Relaxed structures: KZnAs

One point defect at a time was put into KZnAs: As-on-Zn antisite; As vacancy. The perfect cell has 24 atoms. Its lattice was held, and the atoms relaxed.

KZnAs (P63/mmc), relaxed in PBEsol (Quantum ESPRESSO):
{"group": "P6_3/mmc", "cell": {"a": 4.193, "c": 10.111}, "sites": [["As", "2c", "1/3", "2/3", 0.25], ["K", "2a", 0, 0, 0], ["Zn", "2d", "1/3", "2/3", 0.75]]}

A neutral As-on-Zn antisite in KZnAs (P63/mmc), 24-atom cell, spin-polarized, relaxed in PBEsol (Quantum ESPRESSO):
{"group": "P-6m2", "cell": {"a": 8.386, "c": 10.111}, "sites": [["As", "1d", "1/3", "2/3", 0.5], ["As", "1e", "2/3", "1/3", 0], ["As", "1f", "2/3", "1/3", 0.5], ["As", "3j", 0.1671, 0.3342, 0], ["As", "3k", 0.314, 0.157, 0.5], ["K", "2g", 0, 0, 0.2423], ["K", "6n", 0.5041, 0.0083, 0.2511], ["Zn", "1c", "1/3", "2/3", 0], ["Zn", "3j", 0.3332, 0.1666, 0], ["Zn", "3k", 0.1688, 0.3376, 0.5]]}

A neutral As vacancy in KZnAs (P63/mmc), 24-atom cell, spin-polarized, relaxed in PBEsol (Quantum ESPRESSO):
{"group": "P-6m2", "cell": {"a": 8.386, "c": 10.111}, "sites": [["As", "1f", "2/3", "1/3", 0.5], ["As", "3j", 0.0004, 0.5002, 0], ["As", "3k", 0.1666, 0.3332, 0.5], ["K", "2h", "1/3", "2/3", 0.2484], ["K", "6n", 0.3352, 0.1676, 0.2501], ["Zn", "1b", 0, 0, 0.5], ["Zn", "1e", "2/3", "1/3", 0], ["Zn", "3j", 0.1621, 0.3243, 0], ["Zn", "3k", 0.0002, 0.5001, 0.5]]}
